Relaxed structures: Zr5Te

In Zr5Te, every Zr atom was replaced by Ti, Sn or Hf. Each began in the structure of Zr5Te, and the atoms and the lattice relaxed within its symmetry.

Zr5Te (C2/m), relaxed in PBEsol (our DFT code):
{"group": "C2/m", "cell": {"a": 11.967, "b": 3.619, "c": 6.315, "beta": 105.68}, "sites": [["Te", "2c", 0, 0, 0.5], ["Zr", "2a", 0, 0, 0], ["Zr", "4i", 0.1589, 0.5, 0.3283], ["Zr", "4i", 0.1695, 0.5, 0.829]]}

Zr5Te (C2/m), relaxed in SOGGA (VASP) (doubtful: it relaxed to a cell whose proportions differ from the given one's by over 8%):
{"group": "C2/m", "cell": {"a": 12.194, "b": 3.543, "c": 6.274, "beta": 105.29}, "sites": [["Te", "2c", 0, 0, 0.5], ["Zr", "2a", 0, 0, 0], ["Zr", "4i", 0.1575, 0.5, 0.3309], ["Zr", "4i", 0.1692, 0.5, 0.826]]}

Zr5Te (C2/m), relaxed in HSE06 (our DFT code) (doubtful: it relaxed to a cell whose proportions differ from the given one's by over 8%):
{"group": "C2/m", "cell": {"a": 10.958, "b": 3.927, "c": 6.733, "beta": 108.61}, "sites": [["Te", "2c", 0, 0, 0.5], ["Zr", "2a", 0, 0, 0], ["Zr", "4i", 0.1641, 0.5, 0.3308], ["Zr", "4i", 0.1717, 0.5, 0.836]]}

Ti5Te (C2/m), relaxed in PBEsol (our DFT code):
{"group": "C2/m", "cell": {"a": 9.744, "b": 3.649, "c": 6.086, "beta": 107.88}, "sites": [["Te", "2c", 0, 0, 0.5], ["Ti", "2a", 0, 0, 0], ["Ti", "4i", 0.1706, 0.5, 0.3243], ["Ti", "4i", 0.1716, 0.5, 0.8459]]}

Ti5Te (C2/m), relaxed in SOGGA (VASP):
{"group": "C2/m", "cell": {"a": 9.704, "b": 3.64, "c": 6.068, "beta": 107.9}, "sites": [["Te", "2c", 0, 0, 0.5], ["Ti", "2a", 0, 0, 0], ["Ti", "4i", 0.1705, 0.5, 0.3249], ["Ti", "4i", 0.1713, 0.5, 0.8452]]}

Ti5Te (C2/m), relaxed in HSE06 (our DFT code):
{"group": "C2/m", "cell": {"a": 9.789, "b": 3.68, "c": 6.147, "beta": 108.23}, "sites": [["Te", "2c", 0, 0, 0.5], ["Ti", "2a", 0, 0, 0], ["Ti", "4i", 0.1693, 0.5, 0.3277], ["Ti", "4i", 0.1745, 0.5, 0.8469]]}

Sn5Te (C2/m), unstable to distortion according to a learned potential, relaxed in PBEsol (our DFT code):
{"group": "C2/m", "cell": {"a": 11.78, "b": 3.713, "c": 7.698, "beta": 109.01}, "sites": [["Sn", "2a", 0, 0, 0], ["Sn", "4i", 0.1643, 0.5, 0.3292], ["Sn", "4i", 0.1655, 0.5, 0.8365], ["Te", "2c", 0, 0, 0.5]]}

Sn5Te (C2/m), unstable to distortion according to a learned potential, relaxed in SOGGA (VASP):
{"group": "C2/m", "cell": {"a": 11.703, "b": 3.687, "c": 7.633, "beta": 109.01}, "sites": [["Sn", "2a", 0, 0, 0], ["Sn", "4i", 0.1649, 0.5, 0.3296], ["Sn", "4i", 0.1654, 0.5, 0.836], ["Te", "2c", 0, 0, 0.5]]}

Sn5Te (C2/m), unstable to distortion according to a learned potential, relaxed in HSE06 (our DFT code):
{"group": "C2/m", "cell": {"a": 11.772, "b": 3.764, "c": 7.822, "beta": 108.87}, "sites": [["Sn", "2a", 0, 0, 0], ["Sn", "4i", 0.1601, 0.5, 0.3275], ["Sn", "4i", 0.1644, 0.5, 0.8366], ["Te", "2c", 0, 0, 0.5]]}

Hf5Te (C2/m), relaxed in r2SCAN (our DFT code):
{"group": "C2/m", "cell": {"a": 10.638, "b": 3.979, "c": 6.614, "beta": 108.19}, "sites": [["Hf", "2a", 0, 0, 0], ["Hf", "4i", 0.1657, 0.5, 0.3275], ["Hf", "4i", 0.1739, 0.5, 0.8414], ["Te", "2c", 0, 0, 0.5]]}

Hf5Te (C2/m), relaxed in PBEsol (our DFT code):
{"group": "C2/m", "cell": {"a": 10.515, "b": 3.959, "c": 6.514, "beta": 108.14}, "sites": [["Hf", "2a", 0, 0, 0], ["Hf", "4i", 0.1662, 0.5, 0.3266], ["Hf", "4i", 0.1725, 0.5, 0.8403], ["Te", "2c", 0, 0, 0.5]]}

Hf5Te (C2/m), relaxed in SOGGA (VASP):
{"group": "C2/m", "cell": {"a": 10.414, "b": 3.976, "c": 6.482, "beta": 108.16}, "sites": [["Hf", "2a", 0, 0, 0], ["Hf", "4i", 0.1662, 0.5, 0.3277], ["Hf", "4i", 0.1718, 0.5, 0.8395], ["Te", "2c", 0, 0, 0.5]]}

Hf5Te (C2/m), relaxed in HSE06 (our DFT code):
{"group": "C2/m", "cell": {"a": 10.673, "b": 3.986, "c": 6.642, "beta": 108.04}, "sites": [["Hf", "2a", 0, 0, 0], ["Hf", "4i", 0.165, 0.5, 0.3288], ["Hf", "4i", 0.1748, 0.5, 0.8417], ["Te", "2c", 0, 0, 0.5]]}

Ti5Te (C2/m), held on the lattice of Zr5Te, relaxed in r2SCAN (our DFT code):
{"group": "C2/m", "cell": {"a": 11.651, "b": 3.771, "c": 6.533, "beta": 106.87}, "sites": [["Te", "2c", 0, 0, 0.5], ["Ti", "2a", 0, 0, 0], ["Ti", "4i", 0.1641, 0.5, 0.3044], ["Ti", "4i", 0.1787, 0.5, 0.8527]]}

Ti5Te (C2/m), held on the lattice of Zr5Te, relaxed in PBEsol (our DFT code):
{"group": "C2/m", "cell": {"a": 11.969, "b": 3.619, "c": 6.314, "beta": 105.68}, "sites": [["Te", "2c", 0, 0, 0.5], ["Ti", "2a", 0, 0, 0], ["Ti", "4i", 0.1583, 0.5, 0.3001], ["Ti", "4i", 0.178, 0.5, 0.849]]}

Ti5Te (C2/m), held on the lattice of Zr5Te, relaxed in SOGGA (VASP) (doubtful: it relaxed to a cell whose proportions differ from the given one's by over 8%):
{"group": "C2/m", "cell": {"a": 12.185, "b": 3.545, "c": 6.275, "beta": 105.32}, "sites": [["Te", "2c", 0, 0, 0.5], ["Ti", "2a", 0, 0, 0], ["Ti", "4i", 0.1573, 0.5, 0.3045], ["Ti", "4i", 0.1766, 0.5, 0.8459]]}

Ti5Te (C2/m), held on the lattice of Zr5Te, relaxed in HSE06 (our DFT code) (doubtful: it relaxed to a cell whose proportions differ from the given one's by over 8%):
{"group": "C2/m", "cell": {"a": 10.941, "b": 3.936, "c": 6.732, "beta": 108.64}, "sites": [["Te", "2c", 0, 0, 0.5], ["Ti", "2a", 0, 0, 0], ["Ti", "4i", 0.1688, 0.5, 0.3159], ["Ti", "4i", 0.1807, 0.5, 0.856]]}
